Crystal record: Y3B (R-3m)

Y3B was built from Y3C (R-3m) by replacing C by B.

Structure relaxed by r2SCAN in the program VASP. Relaxed separately: PBEsol (VASP), the machine-learned potential PET-OMat-S and SG4 (VASP).

Computing times, on virtual CPUs of a shared Intel Xeon server
Method | k-points | One run
r2SCAN (VASP) | 12×12×12 | 5.4 min on 2 CPUs
PBEsol (VASP) | 12×12×12 | 3 min on 1 CPU
SG4 (VASP) | 12×12×12 | 2.8 min on 1 CPU
PET-OMat-S | n/a | under 1 s on 1 CPU
One run is the wall time to compute the 4-atom cell from scratch, at fixed geometry with those k-points, plus any analysis of its bands, orbitals and charges, which differs between methods.

A machine-learned potential finds that this structure, once disturbed, distorts and gains at least 45 meV per atom. The Fermi velocity is from interpolated bands, which at times puts it 10 to 20% too low. SG4 is a GGA for solids, built on the semiclassical atom's expansion to fourth order. The density of states is a broadened average over interpolated bands, and can be 20% or more from the value at the Fermi level itself.

The crystal is trigonal (R-3m). Its primitive cell in JSON:
{"lattice_angstrom": [[-1.8375, 3.1827, 0.0], [1.8375, 3.1827, 0.0], [1.8375, -1.0609, -9.4609]], "species": ["B", "Y", "Y", "Y"], "fractional": [[0.0, 0.5, 0.5], [0.0, 0.0, 0.0], [0.561, 0.2195, 0.3416], [0.439, 0.7805, 0.6584]]}

Property | r2SCAN | PBEsol | PET-OMat-S | SG4
Formation energy (eV/atom) | 0.065 | 0.108 | 0.091 | 0.109
Volume per atom (Å³) | 27.67 | 25.56 | 26.95 | 25.83
Density of states at E_F (states/eV per atom) | 1.75 | 1.59 | n/a | 1.61
Mean Fermi velocity (10⁵ m/s) | 1.7 | 2.1 | n/a | 2.0

It has no band gap in r2SCAN, and the states at the Fermi level are mainly Y d.

At 0 K, PET-OMat-S finds almost no stiffness against one strain. In r2SCAN it is unstable against its elements.